Relaxed structures: CaCu3Mn4O12

In CaCu3Mn4O12, one Mn atom in 8 was replaced by Sb, Re or Bi. All runs used one cell of 40 atoms, in which the atoms and the lattice relaxed.

Sb substituting for Mn in CaCu3Mn4O12 (Im-3), 1 in 8, spin-polarized, relaxed in r2SCAN:
{"group": "R-3", "cell": {"a": 10.296, "c": 12.621}, "sites": [["Ca", "6c", 0, 0, 0.2412], ["Cu", "18f", 0.0068, 0.5027, 0.7477], ["Mn", "3a", 0, 0, 0], ["Mn", "9d", 0, 0.5, 0.5], ["Mn", "9e", 0, 0.5, 0], ["O", "18f", 0.0174, 0.1635, 0.409], ["O", "18f", 0.0218, 0.1614, 0.9116], ["O", "18f", 0.04, 0.2631, 0.7091], ["O", "18f", 0.0415, 0.2611, 0.2091], ["Sb", "3b", 0, 0, 0.5]]}

Sb substituting for Mn in CaCu3Mn4O12 (Im-3), 1 in 8, spin-polarized, relaxed in PBEsol (doubtful):
{"group": "R-3", "cell": {"a": 10.199, "c": 12.504}, "sites": [["Ca", "6c", 0, 0, 0.2417], ["Cu", "18f", 0.0069, 0.5043, 0.748], ["Mn", "3a", 0, 0, 0], ["Mn", "9d", 0, 0.5, 0.5], ["Mn", "9e", 0, 0.5, 0], ["O", "18f", 0.016, 0.1645, 0.4076], ["O", "18f", 0.0221, 0.1612, 0.9112], ["O", "18f", 0.0402, 0.2623, 0.7098], ["O", "18f", 0.0409, 0.2609, 0.209], ["Sb", "3b", 0, 0, 0.5]]}

Sb substituting for Mn in CaCu3Mn4O12 (Im-3), 1 in 8, spin-polarized, relaxed in r2SCAN+rVV10:
{"group": "R-3", "cell": {"a": 10.271, "c": 12.588}, "sites": [["Ca", "6c", 0, 0, 0.2414], ["Cu", "18f", 0.0068, 0.5025, 0.7475], ["Mn", "3a", 0, 0, 0], ["Mn", "9d", 0, 0.5, 0.5], ["Mn", "9e", 0, 0.5, 0], ["O", "18f", 0.0175, 0.1636, 0.4089], ["O", "18f", 0.0219, 0.1615, 0.9115], ["O", "18f", 0.0402, 0.2631, 0.7092], ["O", "18f", 0.0413, 0.2612, 0.209], ["Sb", "3b", 0, 0, 0.5]]}

Re substituting for Mn in CaCu3Mn4O12 (Im-3), 1 in 8, spin-polarized, relaxed in r2SCAN (doubtful):
{"group": "R-3", "cell": {"a": 10.259, "c": 12.608}, "sites": [["Ca", "6c", 0, 0, 0.241], ["Cu", "18f", 0.0053, 0.5006, 0.747], ["Mn", "3a", 0, 0, 0], ["Mn", "9d", 0, 0.5, 0.5], ["Mn", "9e", 0, 0.5, 0], ["O", "18f", 0.0192, 0.161, 0.4108], ["O", "18f", 0.0222, 0.1616, 0.9116], ["O", "18f", 0.04, 0.2606, 0.7096], ["O", "18f", 0.0418, 0.2629, 0.2091], ["Re", "3b", 0, 0, 0.5]]}

Re substituting for Mn in CaCu3Mn4O12 (Im-3), 1 in 8, spin-polarized, relaxed in PBEsol (doubtful):
{"group": "R-3", "cell": {"a": 10.161, "c": 12.484}, "sites": [["Ca", "6c", 0, 0, 0.2415], ["Cu", "18f", 0.0052, 0.5016, 0.7474], ["Mn", "3a", 0, 0, 0], ["Mn", "9d", 0, 0.5, 0.5], ["Mn", "9e", 0, 0.5, 0], ["O", "18f", 0.0178, 0.1608, 0.4102], ["O", "18f", 0.0216, 0.1612, 0.9112], ["O", "18f", 0.0404, 0.2606, 0.7095], ["O", "18f", 0.0418, 0.2627, 0.2088], ["Re", "3b", 0, 0, 0.5]]}

Re substituting for Mn in CaCu3Mn4O12 (Im-3), 1 in 8, spin-polarized, relaxed in r2SCAN+rVV10 (doubtful):
{"group": "R-3", "cell": {"a": 10.23, "c": 12.572}, "sites": [["Ca", "6c", 0, 0, 0.2412], ["Cu", "18f", 0.0055, 0.5005, 0.7469], ["Mn", "3a", 0, 0, 0], ["Mn", "9d", 0, 0.5, 0.5], ["Mn", "9e", 0, 0.5, 0], ["O", "18f", 0.0192, 0.1613, 0.4106], ["O", "18f", 0.0222, 0.1616, 0.9116], ["O", "18f", 0.04, 0.2607, 0.7096], ["O", "18f", 0.0418, 0.2629, 0.2092], ["Re", "3b", 0, 0, 0.5]]}

Bi substituting for Mn in CaCu3Mn4O12 (Im-3), 1 in 8, spin-polarized, relaxed in r2SCAN:
{"group": "R-3", "cell": {"a": 10.36, "c": 12.689}, "sites": [["Bi", "3b", 0, 0, 0.5], ["Ca", "6c", 0, 0, 0.2396], ["Cu", "18f", 0.0093, 0.5037, 0.7463], ["Mn", "3a", 0, 0, 0], ["Mn", "9d", 0, 0.5, 0.5], ["Mn", "9e", 0, 0.5, 0], ["O", "18f", 0.015, 0.1699, 0.4048], ["O", "18f", 0.0226, 0.1618, 0.9118], ["O", "18f", 0.0404, 0.2619, 0.7092], ["O", "18f", 0.042, 0.2617, 0.2079]]}

Bi substituting for Mn in CaCu3Mn4O12 (Im-3), 1 in 8, spin-polarized, relaxed in PBEsol (doubtful):
{"group": "R-3", "cell": {"a": 10.27, "c": 12.576}, "sites": [["Bi", "3b", 0, 0, 0.5], ["Ca", "6c", 0, 0, 0.2405], ["Cu", "18f", 0.0094, 0.505, 0.746], ["Mn", "3a", 0, 0, 0], ["Mn", "9d", 0, 0.5, 0.5], ["Mn", "9e", 0, 0.5, 0], ["O", "18f", 0.0136, 0.1734, 0.4022], ["O", "18f", 0.0228, 0.1615, 0.9118], ["O", "18f", 0.0407, 0.2592, 0.7101], ["O", "18f", 0.0414, 0.2621, 0.2071]]}

Bi substituting for Mn in CaCu3Mn4O12 (Im-3), 1 in 8, spin-polarized, relaxed in r2SCAN+rVV10:
{"group": "R-3", "cell": {"a": 10.331, "c": 12.655}, "sites": [["Bi", "3b", 0, 0, 0.5], ["Ca", "6c", 0, 0, 0.2399], ["Cu", "18f", 0.0093, 0.5038, 0.7462], ["Mn", "3a", 0, 0, 0], ["Mn", "9d", 0, 0.5, 0.5], ["Mn", "9e", 0, 0.5, 0], ["O", "18f", 0.0148, 0.1695, 0.4044], ["O", "18f", 0.0227, 0.1618, 0.9118], ["O", "18f", 0.0403, 0.2619, 0.7094], ["O", "18f", 0.042, 0.2621, 0.2079]]}
